Orthorhombic TiRhPtCu from first principles

TiRhPtCu was built from TiRhPtPd (Pmmm) by replacing Pd by Cu.

Method
r2SCAN: meta-GGA DFT (our DFT code), gave the structure
HSE06: hybrid DFT (our DFT code), relaxed for itself
PBEsol: plane-wave DFT (our DFT code), relaxed for itself
PET-OMat-S: machine-learned potential, relaxed for itself

Computing times, on virtual CPUs of a shared AMD EPYC server
Method | k-points | One run
r2SCAN (our DFT code) | 10×9×9 | 47 s on 1 CPU
r2SCAN (VASP) | 10×9×9 | not given
PBEsol (our DFT code) | 10×9×9 | 31 s on 1 CPU
r2SCAN+D3(BJ)-ATM (our DFT code) | 10×9×9 | 24 s on 1 CPU
HSE06 (our DFT code) | 8×7×7 | 62 s on 2 CPUs
HISS (our DFT code) | 8×7×7 | 48 s on 2 CPUs
PET-OMat-S | n/a | under 1 s on 1 CPU
One run is the wall time to compute the 4-atom cell from scratch, at fixed geometry with those k-points, plus any analysis of its bands, orbitals and charges, which differs between methods.

HSE06 tends to make a metal's bands too wide and its moments too large, so a GGA is often nearer to measurement. The density of states is a broadened average over interpolated bands, and can be 20% or more from the value at the Fermi level itself. The k-mesh alone can make changes of about 3% in the density of states, so its trend here is hardly resolved.

Structure
The crystal is orthorhombic (Pmmm). Its primitive cell in JSON:
{"lattice_angstrom": [[3.5261, 0.0, 0.0], [0.0, 3.8754, 0.0], [0.0, 0.0, 4.0384]], "species": ["Ti", "Rh", "Cu", "Pt"], "fractional": [[0.0, 0.0, 0.0], [0.5, 0.5, 0.0], [0.0, 0.5, 0.5], [0.5, 0.0, 0.5]]}

Stability
At 0 K, PBEsol finds no imaginary vibration at the zone centre.

Properties
Property | Method and value
Formation energy (eV/atom) | r2SCAN gives −0.730, HSE06 gives −0.802, PBEsol gives −0.687, PET-OMat-S gives −0.665
Volume per atom (Å³) | r2SCAN gives 13.80, HSE06 gives 13.74, PBEsol gives 13.58, PET-OMat-S gives 14.12
Bulk modulus (GPa) | HSE06 gives 224, PBEsol gives 232, PET-OMat-S gives 202
Density of states at E_F (states/eV per atom) | r2SCAN gives 0.20, HSE06 gives 0.15, PBEsol gives 0.21
Shear modulus (GPa) | HSE06 gives 105, PBEsol gives 108, PET-OMat-S gives 94
Debye temperature from elasticity (K) | HSE06 gives 404, PBEsol gives 409, PET-OMat-S gives 384

It has no band gap in r2SCAN. It has none in HSE06 or HISS either.